Crystal record: CoPtAl2 (R3)

CoPtAl2 was derived from PtAl (P213) by replacing 50% of the Pt by Co in an ordered pattern, then rearranging the Co and Pt atoms into a pattern of space group R3.

The geometry is from PBEsol (our DFT code, 420 eV cutoff) under symmetry constraints. Single-point runs followed with the hybrid HSE06 (our DFT code) and r2SCAN (VASP). Values from the machine-learned potential SevenNet-l3i5 follow a separate relaxation.

Computing times, on virtual CPUs of a shared AMD EPYC server
Method | k-points | One run
PBEsol (our DFT code) | 7×6×6 | 2.2 min on 2 CPUs
r2SCAN (VASP) | 7×6×6 | not given
HSE06 (our DFT code) | 7×6×6 | 6.1 min on 12 CPUs
HISS (our DFT code) | 7×6×6 | 5.4 min on 12 CPUs
SevenNet-l3i5 | n/a | under 1 s on 1 CPU
PBEsol+DMFT (w2dynamics) | 6×6×6 | not given
One run is the wall time to compute the 16-atom cell from scratch, at fixed geometry with those k-points, plus any analysis of its bands, orbitals and charges, which differs between methods. DMFT's k-points and times are for primitive cells, which can have fewer atoms, and one run covers its bands and all the iterations of its loop.

The properties listed below are for a state with no moment on Co. HSE06 tends to make a metal's bands too wide and its moments too large, so a GGA is often nearer to measurement. The density of states is a broadened average over interpolated bands, and can be 20% or more from the value at the Fermi level itself. The k-mesh alone can make changes of about 3% in the density of states, so its trend here is hardly resolved.

Trigonal, R3 (No. 146, hexagonal axes), with a = 6.688 Å, c = 16.316 Å
Al 3a (0, 0, 0.8020), 3a (0, 0, 0.3067), 9b (0.2271, 0.2660, 0.0714), 9b (0.0617, 0.6262, 0.2499)
Co 3a (0, 0, 0.9574), 9b (0.4319, 0.0750, 0.0262)
Pt 3a (0, 0, 0.4552), 9b (0.2755, 0.0337, 0.1938)

Formation energy (eV/atom): PBEsol gives −0.727, SevenNet-l3i5 gives −0.794
Volume per atom (Å³): PBEsol gives 13.17, SevenNet-l3i5 gives 13.39
Bulk modulus (GPa): SevenNet-l3i5 gives 174
Density of states within 0.4 eV of E_F (states/eV per atom): PBEsol gives 0.67, HSE06 gives 0.40, r2SCAN gives 0.60

It has no band gap in PBEsol. It has none in HSE06 or HISS either. The force field EAM disagrees on the volume per atom, giving 14.47 Å³. Dynamical mean-field theory (PBEsol+DMFT in w2dynamics; U = 7.3 eV and J = 0.88 eV on Co d) describes the paramagnet at 600 K. Such results depend on U and J. The paramagnet is a Fermi liquid. It has a mass enhancement of 1.4 and no large unscreened d moment.

At 0 K, SevenNet-l3i5 finds no imaginary vibration at the zone centre.